Relaxed structures: Cs3GeF7

In Cs3GeF7, one Ge atom in 4 was replaced by Ga or Sb. All runs used one cell of 44 atoms, in which the atoms and the lattice relaxed.

Cs3GeF7 (P4/mbm), relaxed in r2SCAN+D3(BJ):
{"group": "P4/mbm", "cell": {"a": 8.291, "c": 6.238}, "sites": [["Cs", "2a", 0, 0, 0], ["Cs", "4h", 0.1919, 0.3081, 0.5], ["F", "2b", 0, 0, 0.5], ["F", "4g", 0.1536, 0.3464, 0], ["F", "8k", 0.1083, 0.6083, 0.2059], ["Ge", "2d", 0, 0.5, 0]]}

Ga substituting for Ge in Cs3GeF7 (P4/mbm), 1 in 4, spin-polarized, relaxed in r2SCAN:
{"group": "Immm", "cell": {"a": 11.708, "b": 11.885, "c": 12.509}, "sites": [["Cs", "8l", 0, 0.1926, 0.2504], ["Cs", "8m", 0.1852, 0.5, 0.2458], ["Cs", "8n", 0.2406, 0.2592, 0], ["F", "4e", 0.1535, 0.5, 0.5], ["F", "4f", 0.1606, 0.5, 0], ["F", "4g", 0, 0.1516, 0], ["F", "4h", 0, 0.1518, 0.5], ["F", "8k", 0.25, 0.25, 0.25], ["F", "8l", 0, 0.3871, 0.1092], ["F", "8l", 0, 0.3927, 0.397], ["F", "8m", 0.1079, 0, 0.3965], ["F", "8m", 0.1082, 0, 0.1033], ["Ga", "2d", 0, 0.5, 0], ["Ge", "2a", 0, 0, 0], ["Ge", "2b", 0, 0.5, 0.5], ["Ge", "2c", 0, 0, 0.5]]}

Ga substituting for Ge in Cs3GeF7 (P4/mbm), 1 in 4, spin-polarized, relaxed in PBEsol:
{"group": "Immm", "cell": {"a": 11.757, "b": 11.806, "c": 12.41}, "sites": [["Cs", "8l", 0, 0.192, 0.2508], ["Cs", "8m", 0.1859, 0.5, 0.246], ["Cs", "8n", 0.2396, 0.2598, 0], ["F", "4e", 0.1539, 0.5, 0.5], ["F", "4f", 0.1608, 0.5, 0], ["F", "4g", 0, 0.1535, 0], ["F", "4h", 0, 0.1535, 0.5], ["F", "8k", 0.25, 0.25, 0.25], ["F", "8l", 0, 0.3867, 0.111], ["F", "8l", 0, 0.3918, 0.3952], ["F", "8m", 0.1081, 0, 0.395], ["F", "8m", 0.1083, 0, 0.1049], ["Ga", "2d", 0, 0.5, 0], ["Ge", "2a", 0, 0, 0], ["Ge", "2b", 0, 0.5, 0.5], ["Ge", "2c", 0, 0, 0.5]]}

Ga substituting for Ge in Cs3GeF7 (P4/mbm), 1 in 4, spin-polarized, relaxed in r2SCAN+D3(BJ):
{"group": "Immm", "cell": {"a": 11.623, "b": 11.798, "c": 12.474}, "sites": [["Cs", "8l", 0, 0.1922, 0.2503], ["Cs", "8m", 0.1851, 0.5, 0.2457], ["Cs", "8n", 0.2416, 0.2582, 0], ["F", "4e", 0.1545, 0.5, 0.5], ["F", "4f", 0.1618, 0.5, 0], ["F", "4g", 0, 0.1525, 0], ["F", "4h", 0, 0.1528, 0.5], ["F", "8k", 0.25, 0.25, 0.25], ["F", "8l", 0, 0.3864, 0.1092], ["F", "8l", 0, 0.3919, 0.3969], ["F", "8m", 0.1085, 0, 0.3963], ["F", "8m", 0.109, 0, 0.1035], ["Ga", "2d", 0, 0.5, 0], ["Ge", "2a", 0, 0, 0], ["Ge", "2b", 0, 0.5, 0.5], ["Ge", "2c", 0, 0, 0.5]]}

Sb substituting for Ge in Cs3GeF7 (P4/mbm), 1 in 4, spin-polarized, relaxed in r2SCAN:
{"group": "Immm", "cell": {"a": 11.89, "b": 11.915, "c": 12.63}, "sites": [["Cs", "8l", 0, 0.1883, 0.2535], ["Cs", "8m", 0.1954, 0.5, 0.2531], ["Cs", "8n", 0.2471, 0.2538, 0.5], ["F", "4e", 0.1519, 0.5, 0.5], ["F", "4f", 0.1706, 0.5, 0], ["F", "4g", 0, 0.1513, 0], ["F", "4h", 0, 0.1516, 0.5], ["F", "8k", 0.25, 0.25, 0.25], ["F", "8l", 0, 0.3823, 0.1166], ["F", "8l", 0, 0.3933, 0.3983], ["F", "8m", 0.1065, 0, 0.3979], ["F", "8m", 0.107, 0, 0.1019], ["Ge", "2a", 0, 0, 0], ["Ge", "2b", 0, 0.5, 0.5], ["Ge", "2c", 0, 0, 0.5], ["Sb", "2d", 0, 0.5, 0]]}

Sb substituting for Ge in Cs3GeF7 (P4/mbm), 1 in 4, spin-polarized, relaxed in PBEsol:
{"group": "Immm", "cell": {"a": 11.906, "b": 11.909, "c": 12.509}, "sites": [["Cs", "8l", 0, 0.1889, 0.2532], ["Cs", "8m", 0.1959, 0.5, 0.2531], ["Cs", "8n", 0.2467, 0.2538, 0.5], ["F", "4e", 0.1527, 0.5, 0.5], ["F", "4f", 0.1711, 0.5, 0], ["F", "4g", 0, 0.1522, 0], ["F", "4h", 0, 0.1526, 0.5], ["F", "8k", 0.25, 0.25, 0.25], ["F", "8l", 0, 0.3821, 0.1184], ["F", "8l", 0, 0.3928, 0.3966], ["F", "8m", 0.1068, 0, 0.3961], ["F", "8m", 0.1073, 0, 0.1037], ["Ge", "2a", 0, 0, 0], ["Ge", "2b", 0, 0.5, 0.5], ["Ge", "2c", 0, 0, 0.5], ["Sb", "2d", 0, 0.5, 0]]}

Sb substituting for Ge in Cs3GeF7 (P4/mbm), 1 in 4, spin-polarized, relaxed in r2SCAN+D3(BJ):
{"group": "Immm", "cell": {"a": 11.801, "b": 11.831, "c": 12.589}, "sites": [["Cs", "8l", 0, 0.1877, 0.2536], ["Cs", "8m", 0.1949, 0.5, 0.253], ["Cs", "8n", 0.2474, 0.2539, 0.5], ["F", "4e", 0.1529, 0.5, 0.5], ["F", "4f", 0.1717, 0.5, 0], ["F", "4g", 0, 0.1522, 0], ["F", "4h", 0, 0.1525, 0.5], ["F", "8k", 0.25, 0.25, 0.25], ["F", "8l", 0, 0.3815, 0.1168], ["F", "8l", 0, 0.3925, 0.398], ["F", "8m", 0.1073, 0, 0.3977], ["F", "8m", 0.1077, 0, 0.1021], ["Ge", "2a", 0, 0, 0], ["Ge", "2b", 0, 0.5, 0.5], ["Ge", "2c", 0, 0, 0.5], ["Sb", "2d", 0, 0.5, 0]]}
